Relaxed structures: WPO5

Biaxial strain was applied to WPO5 in the (001) plane. Positive strain is tensile. The atoms and the rest of the lattice relaxed, so that the only stress is the imposed one.

WPO5 (Pnma), unstable to distortion according to a learned potential, relaxed in PBEsol (VASP):
{"group": "Pnma", "cell": {"a": 11.227, "b": 5.323, "c": 6.642}, "sites": [["O", "4b", 0, 0, 0.5], ["O", "4c", 0.0847, 0.75, 0.1705], ["O", "4c", 0.2116, 0.25, 0.5228], ["O", "8d", 0.1274, 0.5107, 0.8538], ["P", "4c", 0.1551, 0.75, 0.9708], ["W", "4c", 0.0599, 0.25, 0.6672]]}

WPO5 (Pnma), -0.5% biaxial strain in the (001) plane, relaxed in PBEsol (VASP):
{"group": "Pnma", "cell": {"a": 11.171, "b": 5.297, "c": 6.683}, "sites": [["O", "4b", 0, 0, 0.5], ["O", "4c", 0.0853, 0.75, 0.1702], ["O", "4c", 0.2111, 0.25, 0.5226], ["O", "8d", 0.1272, 0.5101, 0.8542], ["P", "4c", 0.1552, 0.75, 0.9709], ["W", "4c", 0.0595, 0.25, 0.6676]]}

WPO5 (Pnma), +0.5% biaxial strain in the (001) plane, relaxed in PBEsol (VASP):
{"group": "Pnma", "cell": {"a": 11.283, "b": 5.35, "c": 6.603}, "sites": [["O", "4b", 0, 0, 0.5], ["O", "4c", 0.0839, 0.75, 0.1703], ["O", "4c", 0.2122, 0.25, 0.5232], ["O", "8d", 0.1276, 0.5112, 0.8533], ["P", "4c", 0.1551, 0.75, 0.9705], ["W", "4c", 0.0604, 0.25, 0.6667]]}

WPO5 (Pnma), +1% biaxial strain in the (001) plane, relaxed in PBEsol (VASP):
{"group": "Pnma", "cell": {"a": 11.339, "b": 5.377, "c": 6.563}, "sites": [["O", "4b", 0, 0, 0.5], ["O", "4c", 0.0832, 0.75, 0.1704], ["O", "4c", 0.2128, 0.25, 0.5235], ["O", "8d", 0.1278, 0.5118, 0.8528], ["P", "4c", 0.155, 0.75, 0.9703], ["W", "4c", 0.0608, 0.25, 0.6663]]}

WPO5 (Pnma), +1% biaxial strain in the (001) plane, other dimensions held, relaxed in PBEsol (VASP):
{"group": "Pnma", "cell": {"a": 11.339, "b": 5.377, "c": 6.642}, "sites": [["O", "4b", 0, 0, 0.5], ["O", "4c", 0.0818, 0.75, 0.168], ["O", "4c", 0.2136, 0.25, 0.5263], ["O", "8d", 0.1277, 0.5123, 0.8524], ["P", "4c", 0.1544, 0.75, 0.9702], ["W", "4c", 0.0607, 0.25, 0.6662]]}
